Computed properties of ZrTiCl6 (P-31m)

The starting structure is that of ZrCl3 (P6_3/mcm), with 1/2 of the Zr replaced by Ti in one ordered arrangement.

How was it computed?
We optimised the atoms and lattice with plane-wave PBE+D3(BJ) in VASP, keeping the symmetry.

Computing times, on virtual CPUs of a shared server
Method | k-points | One run
PBE+D3(BJ) (VASP) | 7×7×7 | 2.1 min on 4 CPUs
One run is the wall time to compute the 8-atom cell from scratch, at fixed geometry with those k-points, plus any analysis of its bands, orbitals and charges, which differs between methods.

The density of states is a broadened average over interpolated bands, and can be 20% or more from the value at the Fermi level itself. The orbitals' densities at the program's own Fermi level add up to more than the PBE+D3(BJ) density of states. Two such values in three are over 10% too low, and some by half. PBE+D3(BJ) often misses the gap of magnetic compounds like this one. The spins were started parallel, and another order may lie lower.

Where are the atoms?
The crystal is trigonal, P-31m (No. 162), with a = 6.266 Å, c = 5.878 Å. Its sites are Cl 6k (0, 0.3179, 0.259); Ti 1b (0, 0, 1/2); Zr 1a (0, 0, 0).

What does the calculation predict?
Property | PBE+D3(BJ)
Formation energy (eV/atom) | −1.795
Density of states within 0.4 eV of E_F (states/eV per atom) | 0.38